Crystal record: Au3In3BiSb2 (P3m1)

The starting structure is that of AuIn2 (Fm-3m), with 1/3 of the In replaced by Sb and 1/6 of the In replaced by Bi in one ordered arrangement.

How was it computed?
The geometry is from PBEsol (our DFT code, 420 eV cutoff) under symmetry constraints. Single-point runs followed with the hybrid HSE06 (our DFT code). Values from the machine-learned potential PET-MAD-S 1.6 follow a separate relaxation.

Computing times, on virtual CPUs of a shared AMD EPYC server
Method | k-points | One run
PBEsol (our DFT code) | 8×8×3 | 52 s on 1 CPU
r2SCAN (VASP) | 8×8×3 | not given
MS-B86bl (VASP) | 8×8×3 | not given
HSE06 (our DFT code) | 8×8×3 | 1.7 min on 8 CPUs
PET-MAD-S 1.6 | n/a | under 1 s on 1 CPU
One run is the wall time to compute the 9-atom cell from scratch, at fixed geometry with those k-points, plus any analysis of its bands, orbitals and charges, which differs between methods.

PBEsol: This metal's shear constants change too much with the k-mesh or smearing to give. HSE06 tends to make a metal's bands too wide and its moments too large, so a GGA is often nearer to measurement. The density of states is a broadened average over interpolated bands, and can be 20% or more from the value at the Fermi level itself.

Where are the atoms?
data_Au3In3BiSb2
_symmetry_space_group_name_H-M 'P3m1'
_symmetry_Int_Tables_number 156
_cell_length_a 4.631
_cell_length_b 4.631
_cell_length_c 12.117
_cell_angle_alpha 90
_cell_angle_beta 90
_cell_angle_gamma 120
loop_
_atom_site_label
_atom_site_fract_x
_atom_site_fract_y
_atom_site_fract_z
In1 0.6667 0.3333 0.9158
In2 0.3333 0.6667 0.5829
In3 0.3333 0.6667 0.0774
Sb1 0 0 0.7575
Sb2 0.6667 0.3333 0.429
Au1 0 0 0.991
Au2 0.6667 0.3333 0.6726
Au3 0.3333 0.6667 0.3394
Bi1 0 0 0.2344

What does the calculation predict?
Property | Method and value
Formation energy (eV/atom) | PBEsol gives −0.098, PET-MAD-S 1.6 gives −0.106
Volume per atom (Å³) | PBEsol gives 25.00, PET-MAD-S 1.6 gives 25.60
Bulk modulus (GPa) | PBEsol gives 76
Density of states at E_F (states/eV per atom) | PBEsol gives 0.44, HSE06 gives 0.34

It has no band gap in PBEsol. It has none in HSE06 either. With 11×11×4 k-points in place of 8×8×3, PBEsol gives a density of states at E_F of 0.35 states/eV per atom.

What is known of its stability?
At 0 K, PET-MAD-S 1.6 finds almost no stiffness against one strain.